Crystal record: MoTaS2Se2 (P-6m2)

This crystal was derived from MoReS2Se2 (P-6m2; itself made from MoS2 by substitution) by replacing Re by Ta.

Structure relaxed by PBE+D3(BJ) in a DFT program.

Computing times, on virtual CPUs of a shared Intel Xeon (Granite Rapids) server
Method | k-points | One run
PBE+D3(BJ) | 14×14×3 | 67 s on 1 CPU
r2SCAN | 14×14×3 | 35 s on 1 CPU
One run is the wall time to compute the 6-atom cell from scratch, at fixed geometry with those k-points, plus any analysis of its bands, orbitals and charges, which differs between methods.

The density of states is a broadened average over interpolated bands, and can be 20% or more from the value at the Fermi level itself. The formation energy's elemental references include the S8 molecule.

The crystal is hexagonal, P-6m2 (No. 187), with a = 3.289 Å, c = 12.314 Å. Its sites are S 2h (1/3, 2/3, 0.1275); Se 2i (2/3, 1/3, 0.3646); Mo 1d (1/3, 2/3, 1/2); Ta 1e (2/3, 1/3, 0).

Property | PBE+D3(BJ)
Formation energy (eV/atom) | −0.936
Volume per atom (Å³) | 19.23
Density of states at E_F (states/eV per atom) | 0.46

It has no band gap in PBE+D3(BJ).